Relaxed structures: LaMn3Si2

In LaMn3Si2, the spins of the Mn atoms were started parallel, alternating in sign from one plane of Mn to the next, or absent. Indices refer to the conventional cell of the ordered crystal (P6/mmm). The atoms, the lattice and the sizes of the moments relaxed in each state.

LaMn3Si2 (P6/mmm), spins ferromagnetic, relaxed in PBEsol (VASP):
{"group": "P6/mmm", "cell": {"a": 5.329, "c": 3.678}, "sites": [["La", "1a", 0, 0, 0], ["Mn", "3g", 0, 0.5, 0.5], ["Si", "2c", "1/3", "2/3", 0]]}

LaMn3Si2 (P6/mmm), spins alternating (0001) planes, relaxed in PBEsol (VASP):
{"group": "P6/mmm", "cell": {"a": 5.317, "c": 3.693}, "sites": [["La", "1a", 0, 0, 0], ["Mn", "3g", 0, 0.5, 0.5], ["Si", "2c", "1/3", "2/3", 0]]}

LaMn3Si2 (P6/mmm), no spin, relaxed in PBEsol (VASP):
{"group": "P6/mmm", "cell": {"a": 5.197, "c": 3.731}, "sites": [["La", "1a", 0, 0, 0], ["Mn", "3g", 0, 0.5, 0.5], ["Si", "2c", "1/3", "2/3", 0]]}
